Relaxed structures: PtSSe

One point defect at a time was put into PtSSe: S vacancy; Pt vacancy; S interstitial. The perfect cell has 27 atoms. Its lattice was held, and the atoms relaxed.

A neutral S interstitial in PtSSe (P3m1), 27-atom cell, relaxed in PBE+D3(BJ) (VASP):
28
Lattice="0 6.3694 4.7018 -5.516 3.1847 -4.7018 -5.516 -3.1847 4.7018" pbc="T T T"
Se -5.534 3.204 -1.296
Pt -3.723 2.1 -0.051
Pt -7.297 2.068 0.045
Pt -5.483 5.289 0.113
S -5.474 1.009 1.179
S -3.64 4.225 1.188
S -2.187 0.847 1.312
S -7.341 4.187 1.26
S -5.457 7.449 1.26
S -8.945 0.918 1.404
Pt -0.763 2.564 1.454
Se -7.562 0.12 3.126
Se -3.526 -0.034 3.307
Se -5.469 3.173 3.321
Se -3.644 6.334 3.321
Se -9.219 3.191 3.406
Se -7.297 6.336 3.371
Se -1.785 3.154 3.556
S -5.401 -1.128 4.179
Pt -3.665 2.043 4.69
Pt -7.357 2.174 4.651
Pt -9.117 5.285 4.747
Pt -5.455 5.273 4.676
Pt -1.763 5.337 4.69
S -7.289 4.236 5.881
S -3.624 4.215 5.866
S -5.504 1.471 6.013
Se -5.411 3.071 8.009
